Relaxed structures: MgPtSb

In MgPtSb, a fraction x of the Mg atoms was replaced by Y. Every composition used one cell of 12 atoms with 4 of these sites, and the atoms and the lattice relaxed.

MgPtSb (F-43m), relaxed in TM (VASP):
{"group": "F-43m", "cell": {"a": 6.253}, "sites": [["Mg", "4a", 0, 0, 0], ["Pt", "4d", 0.25, 0.25, 0.75], ["Sb", "4b", 0, 0, 0.5]]}

YMg3Pt4Sb4 (P-43m), relaxed in PBEsol (VASP):
{"group": "P-43m", "cell": {"a": 6.353}, "sites": [["Mg", "3c", 0, 0.5, 0.5], ["Pt", "4e", 0.2541, 0.2541, 0.7459], ["Sb", "1b", 0.5, 0.5, 0.5], ["Sb", "3d", 0, 0, 0.5], ["Y", "1a", 0, 0, 0]]}

YMg3Pt4Sb4 (P-43m), relaxed in LDA (Quantum ESPRESSO):
{"group": "P-43m", "cell": {"a": 6.299}, "sites": [["Mg", "3c", 0, 0.5, 0.5], ["Pt", "4e", 0.2542, 0.2542, 0.7458], ["Sb", "1b", 0.5, 0.5, 0.5], ["Sb", "3d", 0, 0, 0.5], ["Y", "1a", 0, 0, 0]]}

YMgPt2Sb2 (P-4m2), relaxed in r2SCAN (VASP):
{"group": "P-4m2", "cell": {"a": 4.559, "c": 6.482}, "sites": [["Mg", "1c", 0.5, 0.5, 0.5], ["Pt", "2g", 0, 0.5, 0.2612], ["Sb", "1b", 0.5, 0.5, 0], ["Sb", "1d", 0, 0, 0.5], ["Y", "1a", 0, 0, 0]]}

YMgPt2Sb2 (P-4m2), relaxed in PBEsol (VASP):
{"group": "P-4m2", "cell": {"a": 4.531, "c": 6.451}, "sites": [["Mg", "1c", 0.5, 0.5, 0.5], ["Pt", "2g", 0, 0.5, 0.2589], ["Sb", "1b", 0.5, 0.5, 0], ["Sb", "1d", 0, 0, 0.5], ["Y", "1a", 0, 0, 0]]}

YMgPt2Sb2 (P-4m2), relaxed in LDA (Quantum ESPRESSO):
{"group": "P-4m2", "cell": {"a": 4.493, "c": 6.399}, "sites": [["Mg", "1c", 0.5, 0.5, 0.5], ["Pt", "2g", 0, 0.5, 0.2591], ["Sb", "1b", 0.5, 0.5, 0], ["Sb", "1d", 0, 0, 0.5], ["Y", "1a", 0, 0, 0]]}

YMgPt2Sb2 (P-4m2), relaxed in TM (VASP):
{"group": "P-4m2", "cell": {"a": 4.527, "c": 6.44}, "sites": [["Mg", "1c", 0.5, 0.5, 0.5], ["Pt", "2g", 0, 0.5, 0.2617], ["Sb", "1b", 0.5, 0.5, 0], ["Sb", "1d", 0, 0, 0.5], ["Y", "1a", 0, 0, 0]]}

Y3MgPt4Sb4 (P-43m), relaxed in PBEsol (VASP):
{"group": "P-43m", "cell": {"a": 6.481}, "sites": [["Mg", "1b", 0.5, 0.5, 0.5], ["Pt", "4e", 0.2545, 0.2545, 0.2545], ["Sb", "1a", 0, 0, 0], ["Sb", "3c", 0, 0.5, 0.5], ["Y", "3d", 0, 0, 0.5]]}

Y3MgPt4Sb4 (P-43m), relaxed in LDA (Quantum ESPRESSO):
{"group": "P-43m", "cell": {"a": 6.428}, "sites": [["Mg", "1b", 0.5, 0.5, 0.5], ["Pt", "4e", 0.2548, 0.2548, 0.2548], ["Sb", "1a", 0, 0, 0], ["Sb", "3c", 0, 0.5, 0.5], ["Y", "3d", 0, 0, 0.5]]}

YPtSb (F-43m), relaxed in TM (VASP):
{"group": "F-43m", "cell": {"a": 6.536}, "sites": [["Pt", "4d", 0.25, 0.25, 0.75], ["Sb", "4b", 0, 0, 0.5], ["Y", "4a", 0, 0, 0]]}
